Relaxed structures: Cr9Ru4

In Cr9Ru4, one Ru atom in 16 (16-fold site) was replaced by Mn, Co or Pt. All runs used one cell of 52 atoms, in which the atoms and the lattice relaxed.

Cr9Ru4 (R-3m), relaxed in r2SCAN:
{"group": "R-3m", "cell": {"a": 4.638, "c": 25.381}, "sites": [["Cr", "3a", 0, 0, 0], ["Cr", "6c", 0, 0, 0.4603], ["Cr", "18h", 0.0028, 0.5014, 0.4095], ["Ru", "6c", 0, 0, 0.1678], ["Ru", "6c", 0, 0, 0.3526]]}

Cr9Ru4 (R-3m), relaxed in PBEsol:
{"group": "R-3m", "cell": {"a": 4.614, "c": 25.28}, "sites": [["Cr", "3a", 0, 0, 0], ["Cr", "6c", 0, 0, 0.4594], ["Cr", "18h", 0.0034, 0.5017, 0.4097], ["Ru", "6c", 0, 0, 0.1674], ["Ru", "6c", 0, 0, 0.3523]]}

Cr9Ru4 (R-3m), relaxed in HSE06:
{"group": "R-3m", "cell": {"a": 4.62, "c": 25.212}, "sites": [["Cr", "3a", 0, 0, 0], ["Cr", "6c", 0, 0, 0.464], ["Cr", "18h", 0, 0.5, 0.4092], ["Ru", "6c", 0, 0, 0.1688], ["Ru", "6c", 0, 0, 0.3535]]}

Cr9Ru4 (R-3m), relaxed in HISS:
{"group": "R-3m", "cell": {"a": 4.615, "c": 25.157}, "sites": [["Cr", "3a", 0, 0, 0], ["Cr", "6c", 0, 0, 0.4663], ["Cr", "18h", 0.0103, 0.5051, 0.5909], ["Ru", "6c", 0, 0, 0.168], ["Ru", "6c", 0, 0, 0.354]]}

Mn substituting for Ru (16-fold site) in Cr9Ru4 (R-3m), 1 in 16, spin-polarized, relaxed in r2SCAN (doubtful):
{"group": "R3m", "cell": {"a": 9.312, "c": 25.585}, "sites": [["Cr", "3a", 0, 0, 0.4557], ["Cr", "3a", 0, 0, 0.5415], ["Cr", "3a", 0, 0, 0.9998], ["Cr", "9b", 0.002, 0.501, 0.5434], ["Cr", "9b", 0.0831, 0.1662, 0.2566], ["Cr", "9b", 0.0836, 0.1672, 0.0756], ["Cr", "9b", 0.164, 0.082, 0.7432], ["Cr", "9b", 0.1673, 0.3347, 0.7906], ["Cr", "9b", 0.1677, 0.3354, 0.3337], ["Cr", "9b", 0.1685, 0.0843, 0.9245], ["Cr", "18c", 0.0015, 0.2507, 0.5907], ["Cr", "18c", 0.0828, 0.4154, 0.0762], ["Mn", "3a", 0, 0, 0.3508], ["Ru", "3a", 0, 0, 0.1682], ["Ru", "3a", 0, 0, 0.648], ["Ru", "3a", 0, 0, 0.8319], ["Ru", "9b", 0.001, 0.5005, 0.1675], ["Ru", "9b", 0.1667, 0.3334, 0.1655], ["Ru", "9b", 0.1669, 0.3338, 0.6852], ["Ru", "9b", 0.168, 0.336, 0.9821]]}

Mn substituting for Ru (16-fold site) in Cr9Ru4 (R-3m), 1 in 16, spin-polarized, relaxed in PBEsol:
{"group": "R3m", "cell": {"a": 9.222, "c": 25.269}, "sites": [["Cr", "3a", 0, 0, 0.4578], ["Cr", "3a", 0, 0, 0.5399], ["Cr", "3a", 0, 0, 0.9998], ["Cr", "9b", 0.0004, 0.5002, 0.5409], ["Cr", "9b", 0.0004, 0.5002, 0.0002], ["Cr", "9b", 0.0822, 0.1644, 0.257], ["Cr", "9b", 0.084, 0.1681, 0.0762], ["Cr", "9b", 0.1646, 0.0823, 0.7431], ["Cr", "9b", 0.1668, 0.3335, 0.7926], ["Cr", "9b", 0.1686, 0.0843, 0.9237], ["Cr", "18c", 0.0016, 0.2506, 0.5903], ["Cr", "18c", 0.0843, 0.4162, 0.0762], ["Mn", "3a", 0, 0, 0.3526], ["Ru", "3a", 0, 0, 0.1673], ["Ru", "3a", 0, 0, 0.6478], ["Ru", "3a", 0, 0, 0.8327], ["Ru", "9b", 0.0003, 0.5002, 0.8328], ["Ru", "9b", 0.0005, 0.5002, 0.1674], ["Ru", "9b", 0.1669, 0.3339, 0.6856], ["Ru", "9b", 0.1681, 0.3362, 0.9814]]}

Co substituting for Ru (16-fold site) in Cr9Ru4 (R-3m), 1 in 16, relaxed in r2SCAN:
{"group": "R3m", "cell": {"a": 9.259, "c": 25.363}, "sites": [["Co", "3a", 0, 0, 0.1482], ["Cr", "3a", 0, 0, 0.0413], ["Cr", "3a", 0, 0, 0.5], ["Cr", "3a", 0, 0, 0.9603], ["Cr", "9b", 0.0002, 0.5001, 0.0396], ["Cr", "9b", 0.0827, 0.1653, 0.7572], ["Cr", "9b", 0.0841, 0.1683, 0.5759], ["Cr", "9b", 0.165, 0.0825, 0.2424], ["Cr", "9b", 0.1669, 0.3338, 0.2934], ["Cr", "9b", 0.1673, 0.3347, 0.8333], ["Cr", "9b", 0.1679, 0.0839, 0.4237], ["Cr", "18c", 0.0018, 0.2491, 0.0908], ["Cr", "18c", 0.0845, 0.4162, 0.5763], ["Ru", "3a", 0, 0, 0.3317], ["Ru", "3a", 0, 0, 0.6677], ["Ru", "3a", 0, 0, 0.8525], ["Ru", "9b", 0.0004, 0.5002, 0.1474], ["Ru", "9b", 0.0054, 0.5027, 0.8519], ["Ru", "9b", 0.1667, 0.3335, 0.6658], ["Ru", "9b", 0.1668, 0.3335, 0.0012]]}

Co substituting for Ru (16-fold site) in Cr9Ru4 (R-3m), 1 in 16, relaxed in PBEsol:
{"group": "R3m", "cell": {"a": 9.213, "c": 25.264}, "sites": [["Co", "3a", 0, 0, 0.6484], ["Cr", "3a", 0, 0, 0], ["Cr", "3a", 0, 0, 0.4594], ["Cr", "3a", 0, 0, 0.542], ["Cr", "9b", 0.0003, 0.5002, 0.5406], ["Cr", "9b", 0.0826, 0.1652, 0.257], ["Cr", "9b", 0.0843, 0.1685, 0.076], ["Cr", "9b", 0.1646, 0.0823, 0.7425], ["Cr", "9b", 0.167, 0.3339, 0.7924], ["Cr", "9b", 0.1674, 0.3348, 0.3333], ["Cr", "9b", 0.1683, 0.0841, 0.9236], ["Cr", "18c", 0.0019, 0.2492, 0.5907], ["Cr", "18c", 0.0845, 0.416, 0.0764], ["Ru", "3a", 0, 0, 0.1673], ["Ru", "3a", 0, 0, 0.3523], ["Ru", "3a", 0, 0, 0.8321], ["Ru", "9b", 0.0003, 0.5001, 0.6476], ["Ru", "9b", 0.0049, 0.5024, 0.3518], ["Ru", "9b", 0.1667, 0.3334, 0.1662], ["Ru", "9b", 0.1668, 0.3336, 0.5008]]}

Pt substituting for Ru (16-fold site) in Cr9Ru4 (R-3m), 1 in 16, relaxed in r2SCAN:
{"group": "R3m", "cell": {"a": 9.274, "c": 25.426}, "sites": [["Cr", "3a", 0, 0, 0.0398], ["Cr", "3a", 0, 0, 0.5001], ["Cr", "3a", 0, 0, 0.9601], ["Cr", "9b", 0.0001, 0.5, 0.0397], ["Cr", "9b", 0.0009, 0.5004, 0.5002], ["Cr", "9b", 0.0824, 0.1648, 0.757], ["Cr", "9b", 0.0842, 0.1684, 0.5761], ["Cr", "9b", 0.1666, 0.0833, 0.2432], ["Cr", "9b", 0.1669, 0.3338, 0.2933], ["Cr", "9b", 0.1679, 0.0839, 0.4238], ["Cr", "18c", 0.0017, 0.2515, 0.0902], ["Cr", "18c", 0.0847, 0.416, 0.5764], ["Pt", "3a", 0, 0, 0.1482], ["Ru", "3a", 0, 0, 0.332], ["Ru", "3a", 0, 0, 0.6675], ["Ru", "3a", 0, 0, 0.8526], ["Ru", "9b", 0.0002, 0.5001, 0.3324], ["Ru", "9b", 0.0006, 0.5003, 0.8525], ["Ru", "9b", 0.1667, 0.3334, 0.0011], ["Ru", "9b", 0.1669, 0.3337, 0.4808]]}

Pt substituting for Ru (16-fold site) in Cr9Ru4 (R-3m), 1 in 16, relaxed in PBEsol:
{"group": "R3m", "cell": {"a": 9.228, "c": 25.324}, "sites": [["Cr", "3a", 0, 0, 0.4595], ["Cr", "3a", 0, 0, 0.5409], ["Cr", "3a", 0, 0, 0.9999], ["Cr", "9b", 0.0005, 0.5003, 0.5409], ["Cr", "9b", 0.083, 0.1661, 0.2566], ["Cr", "9b", 0.0842, 0.1683, 0.0763], ["Cr", "9b", 0.1647, 0.0823, 0.7431], ["Cr", "9b", 0.1667, 0.3335, 0.7926], ["Cr", "9b", 0.1671, 0.3342, 0.3332], ["Cr", "9b", 0.1686, 0.0843, 0.9238], ["Cr", "18c", 0.0022, 0.2509, 0.5902], ["Cr", "18c", 0.0835, 0.415, 0.0766], ["Pt", "3a", 0, 0, 0.3516], ["Ru", "3a", 0, 0, 0.1675], ["Ru", "3a", 0, 0, 0.6477], ["Ru", "3a", 0, 0, 0.8328], ["Ru", "9b", 0.0001, 0.5001, 0.8327], ["Ru", "9b", 0.0004, 0.5002, 0.3523], ["Ru", "9b", 0.1667, 0.3334, 0.981], ["Ru", "9b", 0.1667, 0.3335, 0.5006]]}

Pt substituting for Ru (16-fold site) in Cr9Ru4 (R-3m), 1 in 16, relaxed in HISS:
{"group": "R3m", "cell": {"a": 9.231, "c": 25.169}, "sites": [["Cr", "3a", 0, 0, 0.4654], ["Cr", "3a", 0, 0, 0.5335], ["Cr", "3a", 0, 0, 0.9994], ["Cr", "9b", 0.0009, 0.5005, 0.5339], ["Cr", "9b", 0.0821, 0.1643, 0.076], ["Cr", "9b", 0.0875, 0.1749, 0.2574], ["Cr", "9b", 0.1615, 0.0808, 0.9245], ["Cr", "9b", 0.167, 0.3341, 0.7997], ["Cr", "9b", 0.1671, 0.3341, 0.3327], ["Cr", "9b", 0.1677, 0.0838, 0.7425], ["Cr", "18c", 0.0008, 0.2518, 0.4095], ["Cr", "18c", 0.0863, 0.4146, 0.2575], ["Pt", "3a", 0, 0, 0.3524], ["Ru", "3a", 0, 0, 0.1684], ["Ru", "3a", 0, 0, 0.6464], ["Ru", "3a", 0, 0, 0.8315], ["Ru", "9b", 0, 0.5, 0.168], ["Ru", "9b", 0.0003, 0.5002, 0.3543], ["Ru", "9b", 0.1669, 0.3337, 0.165], ["Ru", "9b", 0.1678, 0.3355, 0.9797]]}
